Relaxed structures: Na2NbVS4

In Na2NbVS4, one V atom in 4 was replaced by Ti, Mo or Hf. All runs used one cell of 32 atoms, in which the atoms and the lattice relaxed.

Na2NbVS4 (P-6m2), relaxed in HSE06:
{"group": "P-6m2", "cell": {"a": 3.332, "c": 14.064}, "sites": [["Na", "2g", 0, 0, 0.2543], ["Nb", "1a", 0, 0, 0], ["S", "2h", "1/3", "2/3", 0.111], ["S", "2i", "2/3", "1/3", 0.399], ["V", "1b", 0, 0, 0.5]]}

Ti substituting for V in Na2NbVS4 (P-6m2), 1 in 4, spin-polarized, relaxed in r2SCAN:
{"group": "P-6m2", "cell": {"a": 6.78, "c": 14.006}, "sites": [["Na", "2g", 0, 0, 0.2538], ["Na", "6n", 0, 0.5, 0.2538], ["Nb", "1a", 0, 0, 0], ["Nb", "3j", 0.0001, 0.5, 0], ["S", "2h", "1/3", "2/3", 0.3991], ["S", "2i", "2/3", "1/3", 0.1112], ["S", "6n", 0.1667, 0.3333, 0.1114], ["S", "6n", 0.337, 0.1685, 0.3961], ["Ti", "1b", 0, 0, 0.5], ["V", "3k", 0.501, 0.002, 0.5]]}

Ti substituting for V in Na2NbVS4 (P-6m2), 1 in 4, spin-polarized, relaxed in PBEsol (doubtful):
{"group": "P-6m2", "cell": {"a": 6.683, "c": 14.015}, "sites": [["Na", "2g", 0, 0, 0.2551], ["Na", "6n", 0.5001, 0.0002, 0.2545], ["Nb", "1a", 0, 0, 0], ["Nb", "3j", 0, 0.5, 0], ["S", "2h", "1/3", "2/3", 0.3997], ["S", "2i", "2/3", "1/3", 0.1106], ["S", "6n", 0.1666, 0.3333, 0.1108], ["S", "6n", 0.3388, 0.1694, 0.3977], ["Ti", "1b", 0, 0, 0.5], ["V", "3k", 0.5005, 0.001, 0.5]]}

Mo substituting for V in Na2NbVS4 (P-6m2), 1 in 4, relaxed in r2SCAN:
{"group": "P-6m2", "cell": {"a": 6.762, "c": 14.0}, "sites": [["Mo", "1b", 0, 0, 0.5], ["Na", "2g", 0, 0, 0.2549], ["Na", "6n", 0.0014, 0.5007, 0.2537], ["Nb", "1a", 0, 0, 0], ["Nb", "3j", 0.0001, 0.5001, 0], ["S", "2h", "1/3", "2/3", 0.3973], ["S", "2i", "2/3", "1/3", 0.1117], ["S", "6n", 0.1666, 0.3331, 0.1117], ["S", "6n", 0.3387, 0.1694, 0.3976], ["V", "3k", 0.0034, 0.5017, 0.5]]}

Mo substituting for V in Na2NbVS4 (P-6m2), 1 in 4, relaxed in PBEsol:
{"group": "P-6m2", "cell": {"a": 6.662, "c": 14.072}, "sites": [["Mo", "1b", 0, 0, 0.5], ["Na", "2g", 0, 0, 0.2543], ["Na", "6n", 0.0012, 0.5006, 0.2529], ["Nb", "1a", 0, 0, 0], ["Nb", "3j", 0.5001, 0.0002, 0], ["S", "2h", "1/3", "2/3", 0.3988], ["S", "2i", "2/3", "1/3", 0.1107], ["S", "6n", 0.1665, 0.3331, 0.1108], ["S", "6n", 0.3396, 0.1698, 0.3985], ["V", "3k", 0.0023, 0.5011, 0.5]]}

Hf substituting for V in Na2NbVS4 (P-6m2), 1 in 4, spin-polarized, relaxed in r2SCAN:
{"group": "P-6m2", "cell": {"a": 6.816, "c": 14.038}, "sites": [["Hf", "1b", 0, 0, 0.5], ["Na", "2g", 0, 0, 0.2524], ["Na", "6n", 0.0013, 0.5006, 0.2524], ["Nb", "1a", 0, 0, 0], ["Nb", "3j", 0.5001, 0.0003, 0], ["S", "2h", "1/3", "2/3", 0.3993], ["S", "2i", "2/3", "1/3", 0.1107], ["S", "6n", 0.1667, 0.3333, 0.1108], ["S", "6n", 0.3443, 0.1721, 0.3935], ["V", "3k", 0.5011, 0.0023, 0.5]]}

Hf substituting for V in Na2NbVS4 (P-6m2), 1 in 4, spin-polarized, relaxed in PBEsol (doubtful):
{"group": "P-6m2", "cell": {"a": 6.723, "c": 14.035}, "sites": [["Hf", "1b", 0, 0, 0.5], ["Na", "2g", 0, 0, 0.2543], ["Na", "6n", 0.0012, 0.5006, 0.2533], ["Nb", "1a", 0, 0, 0], ["Nb", "3j", 0.5001, 0.0002, 0], ["S", "2h", "1/3", "2/3", 0.4001], ["S", "2i", "2/3", "1/3", 0.1101], ["S", "6n", 0.1666, 0.3332, 0.1102], ["S", "6n", 0.3473, 0.1737, 0.3951], ["V", "3k", 0.5009, 0.0017, 0.5]]}
